Relaxed structures: BiF3

In BiF3, every Bi atom was replaced by Y, In or Sb. Each began in the structure of BiF3, and the atoms and the lattice relaxed within its symmetry.

BiF3 (Fm-3m), unstable to distortion according to a learned potential, relaxed in WC (SIESTA):
{"group": "Fm-3m", "cell": {"a": 5.713}, "sites": [["Bi", "4a", 0, 0, 0], ["F", "4b", 0, 0, 0.5], ["F", "8c", 0.25, 0.25, 0.25]]}

YF3 (Fm-3m), unstable to distortion according to a learned potential, relaxed in r2SCAN (VASP):
{"group": "Fm-3m", "cell": {"a": 5.523}, "sites": [["F", "4b", 0, 0, 0.5], ["F", "8c", 0.25, 0.25, 0.25], ["Y", "4a", 0, 0, 0]]}

YF3 (Fm-3m), unstable to distortion according to a learned potential, relaxed in WC (SIESTA):
{"group": "Fm-3m", "cell": {"a": 5.509}, "sites": [["F", "4b", 0, 0, 0.5], ["F", "8c", 0.25, 0.25, 0.25], ["Y", "4a", 0, 0, 0]]}

InF3 (Fm-3m), unstable to distortion according to a learned potential, relaxed in r2SCAN (VASP):
{"group": "Fm-3m", "cell": {"a": 5.388}, "sites": [["F", "4b", 0, 0, 0.5], ["F", "8c", 0.25, 0.25, 0.25], ["In", "4a", 0, 0, 0]]}

InF3 (Fm-3m), unstable to distortion according to a learned potential, relaxed in PBEsol (VASP):
{"group": "Fm-3m", "cell": {"a": 5.393}, "sites": [["F", "4b", 0, 0, 0.5], ["F", "8c", 0.25, 0.25, 0.25], ["In", "4a", 0, 0, 0]]}

InF3 (Fm-3m), unstable to distortion according to a learned potential, relaxed in WC (SIESTA):
{"group": "Fm-3m", "cell": {"a": 5.418}, "sites": [["F", "4b", 0, 0, 0.5], ["F", "8c", 0.25, 0.25, 0.25], ["In", "4a", 0, 0, 0]]}

SbF3 (Fm-3m), unstable to distortion according to a learned potential, relaxed in PBEsol (VASP):
{"group": "Fm-3m", "cell": {"a": 5.59}, "sites": [["F", "4b", 0, 0, 0.5], ["F", "8c", 0.25, 0.25, 0.25], ["Sb", "4a", 0, 0, 0]]}

SbF3 (Fm-3m), unstable to distortion according to a learned potential, relaxed in WC (SIESTA):
{"group": "Fm-3m", "cell": {"a": 5.625}, "sites": [["F", "4b", 0, 0, 0.5], ["F", "8c", 0.25, 0.25, 0.25], ["Sb", "4a", 0, 0, 0]]}

InF3 (Fm-3m), held on the lattice of BiF3, relaxed in r2SCAN (VASP):
{"group": "Fm-3m", "cell": {"a": 5.709}, "sites": [["F", "4b", 0, 0, 0.5], ["F", "8c", 0.25, 0.25, 0.25], ["In", "4a", 0, 0, 0]]}

InF3 (Fm-3m), held on the lattice of BiF3, relaxed in PBEsol (VASP):
{"group": "Fm-3m", "cell": {"a": 5.692}, "sites": [["F", "4b", 0, 0, 0.5], ["F", "8c", 0.25, 0.25, 0.25], ["In", "4a", 0, 0, 0]]}

InF3 (Fm-3m), held on the lattice of BiF3, relaxed in WC (SIESTA):
{"group": "Fm-3m", "cell": {"a": 5.713}, "sites": [["F", "4b", 0, 0, 0.5], ["F", "8c", 0.25, 0.25, 0.25], ["In", "4a", 0, 0, 0]]}
